Relaxed structures: K3SbSe4

In K3SbSe4, a fraction x of the Sb atoms was replaced by Nb. Every composition used one cell of 16 atoms with 2 of these sites, and the atoms and the lattice relaxed.

K3SbSe4 (R3c), relaxed in r2SCAN (VASP):
{"group": "R3c", "cell": {"a": 11.612, "c": 13.453}, "sites": [["K", "18b", 0.0071, 0.4686, 0.9936], ["Sb", "6a", 0, 0, 0.0021], ["Se", "6a", 0, 0, 0.3171], ["Se", "18b", 0.0973, 0.2344, 0.0628]]}

K6NbSbSe8 (R3), relaxed in PBEsol (VASP):
{"group": "R3", "cell": {"a": 11.548, "c": 13.029}, "sites": [["K", "9b", 0.008, 0.5448, 0.4926], ["K", "9b", 0.0096, 0.4649, 0.9925], ["Nb", "3a", 0, 0, 0.0022], ["Sb", "3a", 0, 0, 0.504], ["Se", "3a", 0, 0, 0.312], ["Se", "3a", 0, 0, 0.8189], ["Se", "9b", 0.0872, 0.2262, 0.0617], ["Se", "9b", 0.0959, 0.8591, 0.5665]]}

K3NbSe4 (R3c), relaxed in PBEsol (VASP):
{"group": "R3c", "cell": {"a": 11.66, "c": 12.811}, "sites": [["K", "18b", 0.0111, 0.4574, 0.9907], ["Nb", "6a", 0, 0, 0.0054], ["Se", "6a", 0, 0, 0.3195], ["Se", "18b", 0.0822, 0.2246, 0.0638]]}
